Relaxed structures: TiRuO4

Films of TiRuO4 with (100) faces were cut to different thicknesses. Each has the bulk's composition, and bare surfaces. Indices refer to the conventional cell of the ordered crystal (Cmmm). On the tetragonal axes of the simpler crystal in which Ti and Ru aren't told apart, (100) is of the type {110}. The in-plane lattice was held at the bulk's, and all atoms relaxed.

The (100) surface of TiRuO4 (Cmmm), 6.5 Å film, spin-polarized, relaxed in PBE:
12
Lattice="6.6617 0 0 0 2.9684 0 0 0 18.8189" pbc="T T F"
O 0 0 6.439
Ti 0 1.484 7.501
O 2.051 1.484 7.659
O 4.611 1.484 7.659
Ru 3.331 0 7.977
O 0 0 8.986
O 3.331 0 9.833
Ru 0 0 10.842
O 1.28 1.484 11.16
O 5.382 1.484 11.16
Ti 3.331 1.484 11.318
O 3.331 0 12.38
